Computed properties of Hf2ZrCo3Ni3Ga3 (Imm2)

This crystal was derived from HfCoNiGa (F-43m) by replacing 33.3% of the Hf by Zr in an ordered pattern.

We optimised the atoms and lattice with plane-wave PBEsol in our DFT code, keeping the symmetry. We then ran the hybrid HSE06 (our DFT code) on the result. For comparison we relaxed it with the machine-learned potential PET-OMat-S and r2SCAN (our DFT code).

Computing times, on virtual CPUs of a shared AMD EPYC server
Method | k-points | One run
PBEsol (our DFT code) | 8×8×8 | 84 s on 8 CPUs
r2SCAN (our DFT code) | 8×8×8 | 3.2 min on 2 CPUs
TM (VASP) | 8×8×8 | not given
HSE06 (our DFT code) | 8×8×8 | 4.4 min on 16 CPUs
PET-OMat-S | n/a | under 1 s on 1 CPU
One run is the wall time to compute the 12-atom cell from scratch, at fixed geometry with those k-points, plus any analysis of its bands, orbitals and charges, which differs between methods.

HSE06 tends to make a metal's bands too wide and its moments too large, so a GGA is often nearer to measurement. The density of states is a broadened average over interpolated bands, and can be 20% or more from the value at the Fermi level itself. The spins were started parallel, and another order may lie lower.

The crystal is orthorhombic (Imm2). Its primitive cell in extended XYZ format, in Å:
12
Lattice="0 2.9932 2.9932 5.9827 0 0 2.9913 5.9873 -2.9941" pbc="T T T"
Co 4.477 1.497 1.497
Co 1.5 4.496 1.491
Co 4.491 4.485 -1.492
Ni 1.511 1.497 1.497
Ni 4.48 4.498 1.488
Ni 7.472 4.483 -1.489
Ga 2.992 0 0
Ga 5.982 2.995 -0.001
Ga 2.991 5.986 0
Zr 0 0 0
Hf 2.991 2.994 -0.001
Hf 5.983 5.987 0

Property | Method and value
Formation energy (eV/atom) | PBEsol gives −0.507, PET-OMat-S gives −0.478
Spin moment per atom (μB) | PBEsol gives 0.05, HSE06 gives 0.50, r2SCAN gives 0.50
Volume per atom (Å³) | PBEsol gives 13.40, PET-OMat-S gives 13.95
Bulk modulus (GPa) | PET-OMat-S gives 155
Density of states within 0.4 eV of E_F (states/eV per atom) | PBEsol gives 0.81, HSE06 gives 0.13, r2SCAN gives 0.27

It has no band gap in PBEsol, and the states at the Fermi level are mainly Co d and Ni d. It has none in HSE06 either.

At 0 K, PET-OMat-S finds no imaginary vibration in a supercell of 48 atoms.